Computed properties of In3AlGa2Zn3O12 (Cm)

This crystal was derived from InGaZnO4 (R3m) by replacing 33.3% of the Ga by Al in an ordered pattern.

We optimised the atoms and lattice with plane-wave PBE in VASP, keeping the symmetry. We then ran the hybrid PBE0@PBE (GPAW) on the result. For comparison we relaxed it with the machine-learned potential MACE-MPA-0.

Computing times, on virtual CPUs of a shared server
Method | k-points | One run
PBE (VASP) | 4×4×2 | not given
r2SCAN (GPAW) | 4×4×2 | 6.5 min on 8 CPUs
PBE0@PBE (GPAW) | 2×2×1 | 1.9 min on 4 CPUs
MACE-MPA-0 | n/a | under 1 s on 1 CPU
One run is the wall time to compute the 21-atom cell from scratch, at fixed geometry with those k-points, plus any analysis of its bands, orbitals and charges, which differs between methods.

Property | Method and value
Band gap (eV) | PBE gives 1.31, PBE0@PBE gives 3.91
Formation energy (eV/atom) | PBE gives −1.772, MACE-MPA-0 gives −1.928
Volume per atom (Å³) | PBE gives 11.99, MACE-MPA-0 gives 12.01
Bulk modulus (GPa) | MACE-MPA-0 gives 153
Harmonic-mean electron mass (m_e) | PBE gives 0.201

In PBE the gap is direct in this ordered cell; the valence edge is mainly O p and Zn d.

At 0 K, MACE-MPA-0 finds no imaginary vibration at the zone centre.

The crystal is monoclinic (Cm). Its primitive cell in extended XYZ format, in Å:
21
Lattice="5.0082 -2.8915 0.0001 -0.0001 5.7827 0 -1.6693 0.9638 8.6925" pbc="T T T"
O 0.002 5.78 7.701
O 1.665 2.894 7.702
O 3.342 -0.001 7.701
O -0.002 3.856 1.209
O 1.669 0.961 1.176
O 3.341 -1.926 1.176
O 0 5.713 3.149
O 1.609 2.926 3.145
O 3.399 0.035 3.149
O 0 3.855 5.071
O 1.67 0.964 5.122
O 3.338 3.855 5.122
Zn 0 5.764 5.702
Zn 1.652 2.901 5.703
Zn 3.355 0.009 5.702
Al -0.001 3.855 3.134
Ga 1.669 0.963 3.143
Ga 3.339 -1.927 3.143
In 0 5.773 0.092
In 1.661 2.896 0.102
In 3.347 0.004 0.092